Crystal record: Sm2Mn5Si8 (P-3m1)

The starting structure is that of Gd2Fe5Si8 (P-3m1), with Gd replaced by Sm, and Fe replaced by Mn.

VASP relaxed the atoms and the lattice in PBE, with PBE PAW potentials (Si, Mn_pv, Sm_3), a 520 eV cutoff, Gaussian smearing of 0.1 eV and 8×8×2 k-points along the computed cell's own vectors. The spins are collinear and spin–orbit coupling is left out, so no moment has an orbital part. An atom's moment is the part within a sphere round it, so the atoms' moments needn't add up to the cell's. In a test, such moments on V to Ni lay typically 0.2 to 0.4 μB from measured ordered moments. In a test, a search of spin orders like the one below ended with antiparallel spins for three in four known antiferromagnets, and with parallel ones for seven in eight ferromagnets.

Computing times, on virtual CPUs of a shared server
Method | k-points | Work | Runs | Total CPU time
PBE (VASP) | 8×8×2 | 1 cell of 15 atoms, relaxed | 5 | 90 min
A total includes any relaxation, mostly from another method's geometry, and further runs for band edges, spin states, other properties or references, whose cells and meshes can differ.

A machine-learned potential finds that the relaxed structure, once disturbed, distorts and gains about 6 meV per atom or more. The 4f electrons of Sm are frozen in the core, as in Sm³⁺, so no computed moment includes theirs. By Hund's rules the free ion has 0.71 μB, from spin and orbit together, and a crystal's field can lower that. The PBE formation energy is against the pure elements, each relaxed by the same method, and has no fitted corrections. In a test on known compounds, such values lay typically 0.05 eV per atom from measured enthalpies, and over 0.18 in one case of ten. It doesn't show whether the crystal is stable against other compounds.

The crystal is trigonal, P-3m1 (No. 164), with a = 3.966 Å, c = 16.651 Å. These and the sites are of the conventional cell, and the computed one has 15 atoms.

Element | Site | Position | Spin moment in PBE, without the 4f electrons of Sm (μB)
Si | 2d | 1/3, 2/3, 0.4475 | −0.04
Si | 2d | 1/3, 2/3, 0.0447 | −0.02
Si | 2c | 0, 0, 0.3592 | −0.03
Si | 2c | 0, 0, 0.1317 | −0.03
Mn | 2d | 2/3, 1/3, 0.4048 | 0.87
Mn | 2d | 2/3, 1/3, 0.0973 | 1.60
Mn | 1b | 0, 0, 1/2 | 0.99
Sm | 2d | 1/3, 2/3, 0.2469 | −0.01

Net spin moment of the 15-atom cell, without the 4f electrons of Sm: PBE gives 6.03 μB
Formation energy: PBE gives −0.390 eV/atom
Volume: PBE gives 15.12 Å³ per atom

In PBE the state given has parallel spins, and no gap or one of under 0.1 eV. Its spins started with sizes of 4 μB on Mn. The crystal was first relaxed from a start with parallel spins, and two other patterns of signs were then tried at that geometry. The first state is the one given. The nearest other had antiparallel spins that don't cancel, with a net moment of 2.37 μB for this cell, and lay 12 meV per atom of Mn above it. An order that wasn't tried may lie lower. The relaxation kept the symmetry of the atoms and their starting spins. Any distortions of under 0.02 Å were then averaged out.